Computed properties of Au2ZnSiH8 (P3m1)

Au2ZnSiH8 was modelled from Ag2ZnGeH8 (P3m1; itself made from LiBH4 by substitution) by replacing Ge by Si, then replacing Ag by Au.

We optimised the atoms and lattice with plane-wave r2SCAN+D3(BJ) in VASP, keeping the symmetry.

Computing times, on virtual CPUs of a shared server
Method | k-points | One run
r2SCAN+D3(BJ) (VASP) | 7×7×3 | not given
r2SCAN+D3(BJ) (GPAW) | 7×7×3 | 3.4 min on 4 CPUs
r2SCAN (VASP) | 7×7×3 | not given
HSE06 (VASP) | 4×4×2 | not given
One run is the wall time to compute the 12-atom cell from scratch, at fixed geometry with those k-points, plus any analysis of its bands, orbitals and charges, which differs between methods.

The cell's proportions changed by 23% as it relaxed. A machine-learned potential finds that this structure, once disturbed, distorts and gains at least 237 meV per atom. The density of states is a broadened average over interpolated bands, and can be 20% or more from the value at the Fermi level itself. The orbitals' densities at the program's own Fermi level add up to more than the r2SCAN+D3(BJ) density of states. Two such values in three are over 10% too low, and some by half.

Formation energy (eV/atom): r2SCAN+D3(BJ) gives 0.442
Volume per atom (Å³): r2SCAN+D3(BJ) gives 13.49
Density of states within 0.4 eV of E_F (states/eV per atom): r2SCAN+D3(BJ) gives 0.13

It has no band gap in r2SCAN+D3(BJ).

In r2SCAN+D3(BJ) it is unstable against its elements.

The crystal is trigonal (P3m1). Its primitive cell in POSCAR format:
Au2ZnSiH8
1.0
4.2701 0 0
-2.1351 3.698 0
0 0 10.2479
H Zn Si Au
8 1 1 2
Direct
0.3333 0.6667 0.3822
0.6667 0.3333 0.8364
0.1399 0.2797 0.6307
0.7203 0.8601 0.6307
0.1399 0.8601 0.6307
0.8534 0.7068 0.0334
0.2932 0.1466 0.0334
0.8534 0.1466 0.0334
0.3333 0.6667 0.5467
0.6667 0.3333 0.9841
0.3333 0.6667 0.2237
0.6667 0.3333 0.6248